Relaxed structures: ScN

Hydrostatic pressure was applied to ScN. The atoms and the lattice relaxed at each pressure.

ScN (Fm-3m), relaxed in r2SCAN+rVV10 (VASP):
{"group": "Fm-3m", "cell": {"a": 4.5}, "sites": [["N", "4b", 0, 0, 0.5], ["Sc", "4a", 0, 0, 0]]}

ScN (Fm-3m), at 2 GPa, relaxed in r2SCAN (our DFT code):
{"group": "Fm-3m", "cell": {"a": 4.484}, "sites": [["N", "4b", 0, 0, 0.5], ["Sc", "4a", 0, 0, 0]]}

ScN (Fm-3m), at 2 GPa, relaxed in PBEsol (our DFT code):
{"group": "Fm-3m", "cell": {"a": 4.452}, "sites": [["N", "4b", 0, 0, 0.5], ["Sc", "4a", 0, 0, 0]]}

ScN (Fm-3m), at 2 GPa, relaxed in LDA (VASP):
{"group": "Fm-3m", "cell": {"a": 4.422}, "sites": [["N", "4b", 0, 0, 0.5], ["Sc", "4a", 0, 0, 0]]}

ScN (Fm-3m), at 2 GPa, relaxed in r2SCAN+rVV10 (VASP):
{"group": "Fm-3m", "cell": {"a": 4.486}, "sites": [["N", "4b", 0, 0, 0.5], ["Sc", "4a", 0, 0, 0]]}

ScN (Fm-3m), at 2 GPa, relaxed in PBE (SIESTA):
{"group": "Fm-3m", "cell": {"a": 4.5}, "sites": [["N", "4b", 0, 0, 0.5], ["Sc", "4a", 0, 0, 0]]}

ScN (Fm-3m), at 4 GPa, relaxed in r2SCAN (our DFT code):
{"group": "Fm-3m", "cell": {"a": 4.471}, "sites": [["N", "4b", 0, 0, 0.5], ["Sc", "4a", 0, 0, 0]]}

ScN (Fm-3m), at 4 GPa, relaxed in PBEsol (our DFT code):
{"group": "Fm-3m", "cell": {"a": 4.439}, "sites": [["N", "4b", 0, 0, 0.5], ["Sc", "4a", 0, 0, 0]]}

ScN (Fm-3m), at 4 GPa, relaxed in LDA (VASP):
{"group": "Fm-3m", "cell": {"a": 4.41}, "sites": [["N", "4b", 0, 0, 0.5], ["Sc", "4a", 0, 0, 0]]}

ScN (Fm-3m), at 4 GPa, relaxed in r2SCAN+rVV10 (VASP):
{"group": "Fm-3m", "cell": {"a": 4.474}, "sites": [["N", "4b", 0, 0, 0.5], ["Sc", "4a", 0, 0, 0]]}

ScN (Fm-3m), at 4 GPa, relaxed in PBE (SIESTA):
{"group": "Fm-3m", "cell": {"a": 4.486}, "sites": [["N", "4b", 0, 0, 0.5], ["Sc", "4a", 0, 0, 0]]}

ScN (Fm-3m), at 6 GPa, relaxed in r2SCAN (our DFT code):
{"group": "Fm-3m", "cell": {"a": 4.458}, "sites": [["N", "4b", 0, 0, 0.5], ["Sc", "4a", 0, 0, 0]]}

ScN (Fm-3m), at 6 GPa, relaxed in r2SCAN+rVV10 (VASP):
{"group": "Fm-3m", "cell": {"a": 4.461}, "sites": [["N", "4b", 0, 0, 0.5], ["Sc", "4a", 0, 0, 0]]}

ScN (Fm-3m), at 6 GPa, relaxed in PBE (SIESTA):
{"group": "Fm-3m", "cell": {"a": 4.473}, "sites": [["N", "4b", 0, 0, 0.5], ["Sc", "4a", 0, 0, 0]]}
